Crystal record: BaPr2FeS5 (I4/mcm)

The starting structure is Materials Project mp-10912.

Method
VASP relaxed the atoms and the lattice in PBE, with PBE PAW potentials (S, Fe_pv, Ba_sv_GW, Pr_3), a 520 eV cutoff, Gaussian smearing of 0.05 eV and 4×4×4 k-points along the computed cell's own vectors. The spins are collinear and spin–orbit coupling is left out, so no moment has an orbital part. An atom's moment is the part within a sphere round it, so the atoms' moments needn't add up to the cell's. In a test, such moments on V to Ni lay typically 0.2 to 0.4 μB from measured ordered moments. In a test, a search of spin orders like the one below ended with antiparallel spins for three in four known antiferromagnets, and with parallel ones for seven in eight ferromagnets.

Computing times, on virtual CPUs of a shared Intel Xeon server
Method | k-points | Work | Runs | Total CPU time
PBE (VASP) | 4×4×4 | 1 cell of 18 atoms, relaxed | 3 | 1.7 h
A total includes any relaxation, mostly from another method's geometry, and further runs for band edges, spin states, other properties or references, whose cells and meshes can differ.

The 4f electrons of Pr are frozen in the core, as in Pr³⁺, so no computed moment includes theirs. By Hund's rules the free ion has 3.2 μB, from spin and orbit together, and a crystal's field can lower that. The PBE formation energy is against the pure elements, each relaxed by the same method. It includes the fitted corrections of Wang et al. (2021) that the Materials Project uses: −0.503 eV for each S. In a test on known compounds, such values lay typically 0.05 eV per atom from measured enthalpies, and over 0.18 in one case of ten. It doesn't show whether the crystal is stable against other compounds.

Structure
The crystal is tetragonal (I4/mcm). Its 18-atom cell in JSON:
{"lattice_angstrom": [[-3.9674, 3.9674, 6.7508], [3.9674, -3.9674, 6.7508], [3.9674, 3.9674, -6.7508]], "species": ["S", "S", "S", "S", "S", "S", "S", "S", "S", "S", "Fe", "Fe", "Ba", "Ba", "Pr", "Pr", "Pr", "Pr"], "fractional": [[0.9886, 0.4886, 0.2041], [0.7155, 0.2155, 0.2041], [0.0114, 0.5114, 0.7959], [0.5114, 0.7155, 0.5], [0.2155, 0.0114, 0.5], [0.4886, 0.2845, 0.5], [0.7845, 0.9886, 0.5], [0.2845, 0.7845, 0.7959], [0.0, 0.0, 0.0], [0.5, 0.5, 0.0], [0.25, 0.75, 0.5], [0.75, 0.25, 0.5], [0.75, 0.75, 0.0], [0.25, 0.25, 0.0], [0.8381, 0.6619, 0.5], [0.6619, 0.1619, 0.8238], [0.3381, 0.8381, 0.1762], [0.1619, 0.3381, 0.5]]}

Spin moments in μB, without the 4f electrons of Pr, in the same order of atoms:
PBE: 0.09 0.09 0.09 0.09 0.09 0.09 0.09 0.09 0.04 0.04 3.15 3.15 0.00 0.00 0.02 0.02 0.02 0.02

Results
Net spin moment of the 18-atom cell, without the 4f electrons of Pr: PBE gives 8.00 μB
Formation energy: PBE gives −1.975 eV/atom
Volume: PBE gives 23.61 Å³ per atom

In PBE the state given has parallel spins, and no gap or one of under 0.1 eV. Its spins started with sizes of 5 μB on Fe. The crystal was first relaxed from a start with parallel spins, and one other pattern of signs was then tried at that geometry. The first state is the one given. The other had antiparallel spins that cancel, and lay 133 meV per atom of Fe above it. An order that wasn't tried may lie lower. The relaxation kept the symmetry of the atoms and their starting spins. Any distortions of under 0.02 Å were then averaged out.